Relaxed structures: Ni2Pt2Al

In Ni2Pt2Al, every Ni atom was replaced by Fe, Co or Pd. Each began in the structure of Ni2Pt2Al, and the atoms and the lattice relaxed within its symmetry.

Ni2Pt2Al (C2/m), relaxed in HSE06:
{"group": "C2/m", "cell": {"a": 8.064, "b": 3.827, "c": 5.696, "beta": 132.4}, "sites": [["Al", "2a", 0, 0, 0], ["Ni", "4i", 0.1836, 0, 0.581], ["Pt", "4i", 0.0878, 0.5, 0.8037]]}

Pd2Pt2Al (C2/m), relaxed in r2SCAN:
{"group": "C2/m", "cell": {"a": 8.581, "b": 3.947, "c": 6.03, "beta": 133.68}, "sites": [["Al", "2a", 0, 0, 0], ["Pd", "4i", 0.1947, 0, 0.5893], ["Pt", "4i", 0.1015, 0.5, 0.8084]]}

Pd2Pt2Al (C2/m), relaxed in HSE06:
{"group": "C2/m", "cell": {"a": 8.555, "b": 3.973, "c": 6.013, "beta": 133.93}, "sites": [["Al", "2a", 0, 0, 0], ["Pd", "4i", 0.1947, 0, 0.5885], ["Pt", "4i", 0.1028, 0.5, 0.8083]]}

Pd2Pt2Al (C2/m), held on the lattice of Ni2Pt2Al, relaxed in PBEsol:
{"group": "C2/m", "cell": {"a": 8.123, "b": 3.775, "c": 5.725, "beta": 132.85}, "sites": [["Al", "2a", 0, 0, 0], ["Pd", "4i", 0.1949, 0, 0.5894], ["Pt", "4i", 0.1008, 0.5, 0.808]]}

Pd2Pt2Al (C2/m), held on the lattice of Ni2Pt2Al, relaxed in r2SCAN:
{"group": "C2/m", "cell": {"a": 8.127, "b": 3.787, "c": 5.732, "beta": 132.51}, "sites": [["Al", "2a", 0, 0, 0], ["Pd", "4i", 0.194, 0, 0.5878], ["Pt", "4i", 0.1009, 0.5, 0.8095]]}
